Relaxed structures: Ta2Se

In Ta2Se, a fraction x of the Se atoms was replaced by S. Every composition used one cell of 12 atoms with 4 of these sites, and the atoms and the lattice relaxed.

Ta2Se (P4/nmm), relaxed in rev-vdW-DF2 (VASP):
{"group": "P4/nmm", "origin": 2, "cell": {"a": 3.378, "c": 9.945}, "sites": [["Se", "2c", 0.25, 0.25, 0.6359], ["Ta", "2c", 0.25, 0.25, 0.24], ["Ta", "2c", 0.25, 0.25, 0.924]]}

Ta8Se3S (I4mm), relaxed in rev-vdW-DF2 (VASP):
{"group": "I4mm", "cell": {"a": 4.753, "c": 19.706}, "sites": [["S", "2a", 0, 0, 0.9231], ["Se", "2a", 0, 0, 0.4369], ["Se", "4b", 0, 0.5, 0.066], ["Ta", "2a", 0, 0, 0.1291], ["Ta", "2a", 0, 0, 0.2898], ["Ta", "2a", 0, 0, 0.6292], ["Ta", "2a", 0, 0, 0.7885], ["Ta", "4b", 0, 0.5, 0.2122], ["Ta", "4b", 0, 0.5, 0.3735]]}

Ta4SeS (Imma), relaxed in rev-vdW-DF2 (VASP):
{"group": "Imma", "cell": {"a": 4.724, "b": 4.734, "c": 19.525}, "sites": [["S", "4e", 0, 0.25, 0.5751], ["Se", "4e", 0, 0.25, 0.0609], ["Ta", "4e", 0, 0.25, 0.2105], ["Ta", "4e", 0, 0.25, 0.3743], ["Ta", "4e", 0, 0.25, 0.7117], ["Ta", "4e", 0, 0.25, 0.8743]]}

Ta8SeS3 (I4mm), relaxed in rev-vdW-DF2 (VASP):
{"group": "I4mm", "cell": {"a": 4.714, "c": 18.911}, "sites": [["S", "2a", 0, 0, 0.5687], ["S", "4b", 0, 0.5, 0.4328], ["Se", "2a", 0, 0, 0.0554], ["Ta", "2a", 0, 0, 0.2101], ["Ta", "2a", 0, 0, 0.3815], ["Ta", "2a", 0, 0, 0.7108], ["Ta", "2a", 0, 0, 0.8815], ["Ta", "4b", 0, 0.5, 0.1219], ["Ta", "4b", 0, 0.5, 0.2913]]}

Ta2S (P4/nmm), relaxed in r2SCAN+D3(BJ) (VASP):
{"group": "P4/nmm", "origin": 2, "cell": {"a": 3.307, "c": 9.184}, "sites": [["S", "2c", 0.25, 0.25, 0.6237], ["Ta", "2c", 0.25, 0.25, 0.2717], ["Ta", "2c", 0.25, 0.25, 0.9152]]}

Ta2S (P4/nmm), relaxed in rev-vdW-DF2 (VASP):
{"group": "P4/nmm", "origin": 2, "cell": {"a": 3.32, "c": 9.179}, "sites": [["S", "2c", 0.25, 0.25, 0.622], ["Ta", "2c", 0.25, 0.25, 0.2713], ["Ta", "2c", 0.25, 0.25, 0.9158]]}
